Relaxed structures: BaYSe2H

In BaYSe2H, a fraction x of the Se atoms was replaced by Te. Every composition used one cell of 10 atoms with 4 of these sites, and the atoms and the lattice relaxed.

BaYSe2H (P4/mmm), relaxed in SG4 (VASP):
{"group": "P4/mmm", "cell": {"a": 5.483, "c": 4.244}, "sites": [["Ba", "1a", 0, 0, 0], ["H", "1c", 0.5, 0.5, 0], ["Se", "2e", 0, 0.5, 0.5], ["Y", "1d", 0.5, 0.5, 0.5]]}

Ba2Y2TeSe3H2 (Fmmm), relaxed in PBEsol (VASP):
{"group": "Fmmm", "cell": {"a": 8.543, "b": 11.037, "c": 11.346}, "sites": [["Ba", "8e", 0.25, 0.25, 0], ["H", "8d", 0.25, 0, 0.25], ["Se", "4b", 0, 0, 0.5], ["Se", "8c", 0, 0.25, 0.25], ["Te", "4a", 0, 0, 0], ["Y", "8i", 0, 0, 0.2592]]}

Ba2Y2TeSe3H2 (Fmmm), relaxed in r2SCAN (VASP):
{"group": "Fmmm", "cell": {"a": 8.642, "b": 11.18, "c": 11.5}, "sites": [["Ba", "8e", 0.25, 0.25, 0], ["H", "8d", 0.25, 0, 0.25], ["Se", "4b", 0, 0, 0.5], ["Se", "8c", 0, 0.25, 0.25], ["Te", "4a", 0, 0, 0], ["Y", "8i", 0, 0, 0.2592]]}

Ba2Y2TeSe3H2 (Fmmm), relaxed in SG4 (VASP):
{"group": "Fmmm", "cell": {"a": 8.526, "b": 11.027, "c": 11.336}, "sites": [["Ba", "8e", 0.25, 0.25, 0], ["H", "8d", 0.25, 0, 0.25], ["Se", "4b", 0, 0, 0.5], ["Se", "8c", 0, 0.25, 0.25], ["Te", "4a", 0, 0, 0], ["Y", "8i", 0, 0, 0.2593]]}

BaYTeSeH (Pmmm), relaxed in HSE06 (VASP):
{"group": "Pmmm", "cell": {"a": 4.352, "b": 5.595, "c": 5.937}, "sites": [["Ba", "1a", 0, 0, 0], ["H", "1g", 0, 0.5, 0.5], ["Se", "1d", 0.5, 0, 0.5], ["Te", "1f", 0.5, 0.5, 0], ["Y", "1h", 0.5, 0.5, 0.5]]}

BaYTeSeH (Pmmm), relaxed in PBEsol (VASP):
{"group": "Pmmm", "cell": {"a": 4.304, "b": 5.546, "c": 5.864}, "sites": [["Ba", "1a", 0, 0, 0], ["H", "1g", 0, 0.5, 0.5], ["Se", "1d", 0.5, 0, 0.5], ["Te", "1f", 0.5, 0.5, 0], ["Y", "1h", 0.5, 0.5, 0.5]]}

BaYTeSeH (Pmmm), relaxed in r2SCAN (VASP):
{"group": "Pmmm", "cell": {"a": 4.359, "b": 5.617, "c": 5.951}, "sites": [["Ba", "1a", 0, 0, 0], ["H", "1g", 0, 0.5, 0.5], ["Se", "1d", 0.5, 0, 0.5], ["Te", "1f", 0.5, 0.5, 0], ["Y", "1h", 0.5, 0.5, 0.5]]}

BaYTeSeH (Pmmm), relaxed in SG4 (VASP):
{"group": "Pmmm", "cell": {"a": 4.297, "b": 5.54, "c": 5.857}, "sites": [["Ba", "1a", 0, 0, 0], ["H", "1g", 0, 0.5, 0.5], ["Se", "1d", 0.5, 0, 0.5], ["Te", "1f", 0.5, 0.5, 0], ["Y", "1h", 0.5, 0.5, 0.5]]}

Ba2Y2Te3SeH2 (Fmmm), relaxed in PBEsol (VASP):
{"group": "Fmmm", "cell": {"a": 8.592, "b": 11.456, "c": 11.767}, "sites": [["Ba", "8d", 0.25, 0, 0.25], ["H", "8e", 0.25, 0.25, 0], ["Se", "4b", 0, 0, 0.5], ["Te", "4a", 0, 0, 0], ["Te", "8c", 0, 0.25, 0.25], ["Y", "8h", 0, 0.24, 0.5]]}

Ba2Y2Te3SeH2 (Fmmm), relaxed in r2SCAN (VASP):
{"group": "Fmmm", "cell": {"a": 8.709, "b": 11.611, "c": 11.944}, "sites": [["Ba", "8d", 0.25, 0, 0.25], ["H", "8e", 0.25, 0.25, 0], ["Se", "4b", 0, 0, 0.5], ["Te", "4a", 0, 0, 0], ["Te", "8c", 0, 0.25, 0.25], ["Y", "8h", 0, 0.24, 0.5]]}

Ba2Y2Te3SeH2 (Fmmm), relaxed in SG4 (VASP):
{"group": "Fmmm", "cell": {"a": 8.575, "b": 11.442, "c": 11.752}, "sites": [["Ba", "8d", 0.25, 0, 0.25], ["H", "8e", 0.25, 0.25, 0], ["Se", "4b", 0, 0, 0.5], ["Te", "4a", 0, 0, 0], ["Te", "8c", 0, 0.25, 0.25], ["Y", "8h", 0, 0.2399, 0.5]]}

BaYTe2H (P4/mmm), relaxed in HSE06 (VASP):
{"group": "P4/mmm", "cell": {"a": 5.972, "c": 4.358}, "sites": [["Ba", "1a", 0, 0, 0], ["H", "1c", 0.5, 0.5, 0], ["Te", "2e", 0, 0.5, 0.5], ["Y", "1d", 0.5, 0.5, 0.5]]}

BaYTe2H (P4/mmm), relaxed in PBEsol (VASP):
{"group": "P4/mmm", "cell": {"a": 5.904, "c": 4.309}, "sites": [["Ba", "1a", 0, 0, 0], ["H", "1c", 0.5, 0.5, 0], ["Te", "2e", 0, 0.5, 0.5], ["Y", "1d", 0.5, 0.5, 0.5]]}

BaYTe2H (P4/mmm), relaxed in r2SCAN (VASP):
{"group": "P4/mmm", "cell": {"a": 5.992, "c": 4.37}, "sites": [["Ba", "1a", 0, 0, 0], ["H", "1c", 0.5, 0.5, 0], ["Te", "2e", 0, 0.5, 0.5], ["Y", "1d", 0.5, 0.5, 0.5]]}

BaYTe2H (P4/mmm), relaxed in SG4 (VASP):
{"group": "P4/mmm", "cell": {"a": 5.897, "c": 4.299}, "sites": [["Ba", "1a", 0, 0, 0], ["H", "1c", 0.5, 0.5, 0], ["Te", "2e", 0, 0.5, 0.5], ["Y", "1d", 0.5, 0.5, 0.5]]}
